Relaxed structures: La2PtPd

The outermost plane of La on both faces of a (11-20) film of La2PtPd was replaced by Y, Gd or Lu. The film has 16 atoms in its cell. They relaxed, at the in-plane lattice that an earlier step gave it.

A (11-20) film of La2PtPd, about 8 Å thick ({110} on the underlying cubic axes), relaxed in PBEsol:
16
Lattice="7.2661 0.0001 0 -2.4221 6.8505 0 0 0 19.293" pbc="T T F"
Pt 3.633 0 6.461
Pd -1.211 3.425 6.479
La 1.247 1.697 6.762
La 3.597 5.154 6.762
La 4.803 1.694 8.421
La 0.041 5.157 8.421
Pd 0 0 8.699
Pt 2.422 3.425 8.656
Pt 3.633 0 10.637
Pd -1.211 3.425 10.594
La 1.252 1.731 10.872
La 3.592 5.119 10.872
La 4.808 1.729 12.531
La 0.036 5.122 12.531
Pd 0 0 12.814
Pt 2.422 3.425 12.832

A (11-20) film of La2PtPd, about 8 Å thick ({110} on the underlying cubic axes), relaxed in r2SCAN:
16
Lattice="7.2661 0.0001 0 -2.4221 6.8505 0 0 0 19.293" pbc="T T F"
Pt 3.633 0 6.368
Pd -1.211 3.425 6.361
La 1.244 1.7 6.677
La 3.6 5.151 6.677
La 4.802 1.696 8.382
La 0.042 5.155 8.382
Pt 2.422 3.425 8.613
Pd 0 0 8.656
Pd -1.211 3.425 10.637
Pt 3.633 0 10.68
La 1.253 1.73 10.911
La 3.591 5.121 10.911
La 4.811 1.725 12.616
La 0.033 5.125 12.616
Pd 0 0 12.932
Pt 2.422 3.425 12.925

A (11-20) film of La2PtPd, about 8 Å thick ({110} on the underlying cubic axes), with Y for the outermost La, relaxed in PBEsol:
16
Lattice="7.2661 0.0001 0 -2.4221 6.8505 0 0 0 19.3706" pbc="T T F"
Pt 3.633 0 6.506
Pd -1.211 3.425 6.519
Y 1.258 1.694 6.975
Y 3.586 5.157 6.975
La 4.804 1.705 8.402
La 0.04 5.146 8.402
Pt 2.422 3.425 8.728
Pd 0 0 8.76
Pt 3.633 0 10.643
Pd -1.211 3.425 10.611
La 1.252 1.721 10.969
La 3.592 5.13 10.969
Y 4.797 1.731 12.395
Y 0.047 5.119 12.395
Pd 0 0 12.852
Pt 2.422 3.425 12.864

A (11-20) film of La2PtPd, about 8 Å thick ({110} on the underlying cubic axes), with Y for the outermost La, relaxed in r2SCAN:
16
Lattice="7.2661 0.0001 0 -2.4221 6.8505 0 0 0 19.3706" pbc="T T F"
Pt 3.633 0 6.409
Pd -1.211 3.425 6.396
Y 1.256 1.7 6.908
Y 3.588 5.15 6.908
La 4.805 1.707 8.349
La 0.039 5.144 8.349
Pd 0 0 8.72
Pt 2.422 3.425 8.694
Pt 3.633 0 10.677
Pd -1.211 3.425 10.65
La 1.25 1.719 11.021
La 3.594 5.132 11.021
Y 4.8 1.725 12.462
Y 0.045 5.126 12.462
Pd 0 0 12.974
Pt 2.422 3.425 12.961

A (11-20) film of La2PtPd, about 8 Å thick ({110} on the underlying cubic axes), with Gd for the outermost La, spin-polarized, relaxed in PBEsol:
16
Lattice="7.2661 0.0001 0 -2.4221 6.8505 0 0 0 19.3706" pbc="T T F"
Pt 3.633 0 6.517
Pd -1.211 3.425 6.546
Gd 1.255 1.693 6.91
Gd 3.589 5.158 6.91
La 4.802 1.7 8.436
La 0.042 5.151 8.436
Pd 0 0 8.737
Pt 2.422 3.425 8.702
Pd -1.211 3.425 10.634
Pt 3.633 0 10.669
La 1.253 1.726 10.935
La 3.591 5.125 10.935
Gd 4.8 1.732 12.461
Gd 0.044 5.118 12.461
Pd 0 0 12.825
Pt 2.422 3.425 12.853

A (11-20) film of La2PtPd, about 8 Å thick ({110} on the underlying cubic axes), with Gd for the outermost La, spin-polarized, relaxed in r2SCAN:
16
Lattice="7.2661 0.0001 0 -2.4221 6.8505 0 0 0 19.3706" pbc="T T F"
Pt 3.633 0 6.435
Pd -1.211 3.425 6.425
Gd 1.256 1.705 6.851
Gd 3.588 5.146 6.851
La 4.81 1.7 8.386
La 0.034 5.15 8.386
Pd 0 0 8.693
Pt 2.422 3.425 8.667
Pt 3.633 0 10.703
Pd -1.211 3.425 10.678
La 1.245 1.725 10.984
La 3.599 5.125 10.984
Gd 4.799 1.721 12.519
Gd 0.045 5.13 12.519
Pd 0 0 12.945
Pt 2.422 3.425 12.935

A (11-20) film of La2PtPd, about 8 Å thick ({110} on the underlying cubic axes), with Lu for the outermost La, relaxed in PBEsol:
16
Lattice="7.2661 0.0001 0 -2.4221 6.8505 0 0 0 19.3706" pbc="T T F"
Pt 3.633 0 6.519
Pd -1.211 3.425 6.535
Lu 1.268 1.691 7.031
Lu 3.576 5.159 7.031
La 4.807 1.707 8.389
La 0.037 5.143 8.389
Pd 0 0 8.742
Pt 2.422 3.425 8.726
Pt 3.633 0 10.644
Pd -1.211 3.425 10.628
La 1.248 1.718 10.982
La 3.596 5.133 10.982
Lu 4.787 1.734 12.339
Lu 0.057 5.117 12.339
Pd 0 0 12.836
Pt 2.422 3.425 12.852

A (11-20) film of La2PtPd, about 8 Å thick ({110} on the underlying cubic axes), with Lu for the outermost La, relaxed in r2SCAN:
16
Lattice="7.2661 0.0001 0 -2.4221 6.8505 0 0 0 19.3706" pbc="T T F"
Pt 3.633 0 6.425
Pd -1.211 3.425 6.415
Lu 1.266 1.697 6.973
Lu 3.578 5.153 6.973
La 4.809 1.71 8.331
La 0.035 5.14 8.331
Pd 0 0 8.701
Pt 2.422 3.425 8.69
Pt 3.633 0 10.68
Pd -1.211 3.425 10.67
La 1.246 1.715 11.039
La 3.598 5.136 11.039
Lu 4.789 1.728 12.397
Lu 0.055 5.123 12.397
Pt 2.422 3.425 12.946
Pd 0 0 12.955
